Relaxed structures: InNbO4

In InNbO4, every In atom was replaced by Sc, V or Y. Each began in the structure of InNbO4, and the atoms and the lattice relaxed within its symmetry.

InNbO4 (P21/c), unstable to distortion according to a learned potential, relaxed in PBE (GPAW):
{"group": "P2_1/c", "cell": {"a": 5.298, "b": 5.064, "c": 5.252, "beta": 96.63}, "sites": [["In", "2d", 0.5, 0, 0.5], ["Nb", "2a", 0, 0, 0], ["O", "4e", 0.1292, 0.175, 0.694], ["O", "4e", 0.3339, 0.65, 0.6288]]}

VNbO4 (P21/c), spin-polarized, unstable to distortion according to a learned potential, relaxed in PBE (GPAW):
{"group": "P2_1/c", "cell": {"a": 4.962, "b": 4.966, "c": 4.977, "beta": 91.15}, "sites": [["Nb", "2a", 0, 0, 0], ["O", "4e", 0.1552, 0.6563, 0.1592], ["O", "4e", 0.3409, 0.16, 0.1556], ["V", "2d", 0.5, 0, 0.5]]}

YNbO4 (P21/c), held on the lattice of InNbO4, relaxed in PBE (GPAW):
{"group": "P2_1/c", "cell": {"a": 5.297, "b": 5.064, "c": 5.252, "beta": 96.62}, "sites": [["Nb", "2a", 0, 0, 0], ["O", "4e", 0.1434, 0.1798, 0.7075], ["O", "4e", 0.3217, 0.6483, 0.6238], ["Y", "2d", 0.5, 0, 0.5]]}
